Crystal record: Pt2Fe3 (Immm)

Pt2Fe3 was modelled from Mn2Fe3 (C2/m; itself made from Fe by substitution) by replacing Mn by Pt.

How was it computed?
Structure relaxed by PBE in the program VASP. Also run on that structure: r2SCAN (VASP). Relaxed separately: the machine-learned potential MACE-MPA-0.

Computing times, on virtual CPUs of a shared server
Method | k-points | One run
PBE (VASP) | 9×9×14 | 2.2 min on 12 CPUs
r2SCAN (VASP) | 9×9×14 | 7.3 min on 12 CPUs
MACE-MPA-0 | n/a | under 1 s on 1 CPU
One run is the wall time to compute the 5-atom cell from scratch, at fixed geometry with those k-points, plus any analysis of its bands, orbitals and charges, which differs between methods.

The cell's proportions changed by 48% as it relaxed. The density of states is a broadened average over interpolated bands, and can be 20% or more from the value at the Fermi level itself. Bulk Pt2Fe3 was computed with parallel spins. At its relaxed geometry under PBE, one antiparallel start ends about 65 meV per magnetic atom higher, and no other order was tried.

Where are the atoms?
data_Pt2Fe3
_symmetry_space_group_name_H-M 'Immm'
_symmetry_Int_Tables_number 71
_cell_length_a 2.707
_cell_length_b 3.698
_cell_length_c 13.621
_cell_angle_alpha 90
_cell_angle_beta 90
_cell_angle_gamma 90
loop_
_atom_site_label
_atom_site_fract_x
_atom_site_fract_y
_atom_site_fract_z
Pt1 0 0 0.3967
Fe1 0 0 0
Fe2 0 0 0.2019

What does the calculation predict?
Property | PBE | MACE-MPA-0 | r2SCAN
Formation energy (eV/atom) | −0.156 | −0.159 | n/a
Spin moment per atom (μB) | 1.84 | n/a | 1.99
Volume per atom (Å³) | 13.63 | 13.70 | n/a
Bulk modulus (GPa) | n/a | 206 | n/a
Density of states at E_F (states/eV per atom) | 0.91 | n/a | 0.68

It has no band gap in PBE, and the states at the Fermi level are mainly Fe d.

What is known of its stability?
At 0 K, MACE-MPA-0 finds no imaginary vibration in a supercell of 80 atoms.